Relaxed structures: CO2

Hydrostatic pressure was applied to CO2. The atoms and the lattice relaxed at each pressure.

CO2 (R-3m), relaxed in HSE06+D3 (VASP) (doubtful: two programs disagree under rVV10):
{"group": "R-3m", "cell": {"a": 5.412, "c": 5.481}, "sites": [["C", "3a", 0, 0, 0], ["O", "6c", 0, 0, 0.2121]]}

CO2 (R-3m), relaxed in rVV10 (VASP) (doubtful: two programs disagree under rVV10):
{"group": "R-3m", "cell": {"a": 5.177, "c": 5.332}, "sites": [["C", "3a", 0, 0, 0], ["O", "6c", 0, 0, 0.2208]]}

CO2 (R-3m), relaxed in r2SCAN+D3(BJ) (VASP) (doubtful: two programs disagree under rVV10):
{"group": "R-3m", "cell": {"a": 5.157, "c": 5.333}, "sites": [["C", "3a", 0, 0, 0], ["O", "6c", 0, 0, 0.2189]]}

CO2 (R-3m), relaxed in PBEsol+D4 (our DFT code):
{"group": "R-3m", "cell": {"a": 5.35, "c": 5.585}, "sites": [["C", "3a", 0, 0, 0], ["O", "6c", 0, 0, 0.209]]}

CO2 (R-3m), relaxed in r2SCAN+rVV10 (VASP):
{"group": "R-3m", "cell": {"a": 5.093, "c": 5.278}, "sites": [["C", "3a", 0, 0, 0], ["O", "6c", 0, 0, 0.2213]]}

CO2 (R-3m), relaxed in LDA (SIESTA):
{"group": "R-3m", "cell": {"a": 4.876, "c": 5.114}, "sites": [["C", "3a", 0, 0, 0], ["O", "6c", 0, 0, 0.2306]]}

CO2 (R-3m), at 0.5 GPa, relaxed in HSE06+D3 (VASP) (doubtful: two programs disagree under rVV10):
{"group": "R-3m", "cell": {"a": 5.295, "c": 5.366}, "sites": [["C", "3a", 0, 0, 0], ["O", "6c", 0, 0, 0.2166]]}

CO2 (R-3m), at 0.5 GPa, relaxed in rVV10 (VASP) (doubtful: two programs disagree under rVV10):
{"group": "R-3m", "cell": {"a": 5.107, "c": 5.271}, "sites": [["C", "3a", 0, 0, 0], ["O", "6c", 0, 0, 0.2233]]}

CO2 (R-3m), at 0.5 GPa, relaxed in r2SCAN+D3(BJ) (VASP) (doubtful: two programs disagree under rVV10):
{"group": "R-3m", "cell": {"a": 5.085, "c": 5.268}, "sites": [["C", "3a", 0, 0, 0], ["O", "6c", 0, 0, 0.2216]]}

CO2 (R-3m), at 0.5 GPa, relaxed in PBEsol+D4 (our DFT code):
{"group": "R-3m", "cell": {"a": 5.202, "c": 5.406}, "sites": [["C", "3a", 0, 0, 0], ["O", "6c", 0, 0, 0.2159]]}

CO2 (R-3m), at 0.5 GPa, relaxed in LDA (SIESTA):
{"group": "R-3m", "cell": {"a": 4.84, "c": 5.085}, "sites": [["C", "3a", 0, 0, 0], ["O", "6c", 0, 0, 0.2318]]}

CO2 (R-3m), at 1 GPa, relaxed in HSE06+D3 (VASP) (doubtful: two programs disagree under rVV10):
{"group": "R-3m", "cell": {"a": 5.211, "c": 5.297}, "sites": [["C", "3a", 0, 0, 0], ["O", "6c", 0, 0, 0.2194]]}

CO2 (R-3m), at 1 GPa, relaxed in rVV10 (VASP) (doubtful: two programs disagree under rVV10):
{"group": "R-3m", "cell": {"a": 5.05, "c": 5.223}, "sites": [["C", "3a", 0, 0, 0], ["O", "6c", 0, 0, 0.2253]]}

CO2 (R-3m), at 1 GPa, relaxed in r2SCAN+D3(BJ) (VASP) (doubtful: two programs disagree under rVV10):
{"group": "R-3m", "cell": {"a": 5.028, "c": 5.219}, "sites": [["C", "3a", 0, 0, 0], ["O", "6c", 0, 0, 0.2236]]}

CO2 (R-3m), at 1 GPa, relaxed in PBEsol+D4 (our DFT code):
{"group": "R-3m", "cell": {"a": 5.109, "c": 5.314}, "sites": [["C", "3a", 0, 0, 0], ["O", "6c", 0, 0, 0.2196]]}

CO2 (R-3m), at 1 GPa, relaxed in LDA (SIESTA):
{"group": "R-3m", "cell": {"a": 4.808, "c": 5.06}, "sites": [["C", "3a", 0, 0, 0], ["O", "6c", 0, 0, 0.2329]]}

CO2 (R-3m), at 1.5 GPa, relaxed in HSE06+D3 (VASP) (doubtful: two programs disagree under rVV10):
{"group": "R-3m", "cell": {"a": 5.145, "c": 5.246}, "sites": [["C", "3a", 0, 0, 0], ["O", "6c", 0, 0, 0.2215]]}

CO2 (R-3m), at 1.5 GPa, relaxed in rVV10 (VASP) (doubtful: two programs disagree under rVV10):
{"group": "R-3m", "cell": {"a": 5.004, "c": 5.185}, "sites": [["C", "3a", 0, 0, 0], ["O", "6c", 0, 0, 0.2269]]}

CO2 (R-3m), at 1.5 GPa, relaxed in r2SCAN+D3(BJ) (VASP) (doubtful: two programs disagree under rVV10):
{"group": "R-3m", "cell": {"a": 4.981, "c": 5.179}, "sites": [["C", "3a", 0, 0, 0], ["O", "6c", 0, 0, 0.2253]]}

CO2 (R-3m), at 1.5 GPa, relaxed in PBEsol+D4 (our DFT code):
{"group": "R-3m", "cell": {"a": 5.039, "c": 5.249}, "sites": [["C", "3a", 0, 0, 0], ["O", "6c", 0, 0, 0.2222]]}

CO2 (R-3m), at 1.5 GPa, relaxed in r2SCAN+rVV10 (VASP):
{"group": "R-3m", "cell": {"a": 4.94, "c": 5.146}, "sites": [["C", "3a", 0, 0, 0], ["O", "6c", 0, 0, 0.2269]]}

CO2 (R-3m), at 1.5 GPa, relaxed in LDA (SIESTA):
{"group": "R-3m", "cell": {"a": 4.778, "c": 5.038}, "sites": [["C", "3a", 0, 0, 0], ["O", "6c", 0, 0, 0.2339]]}
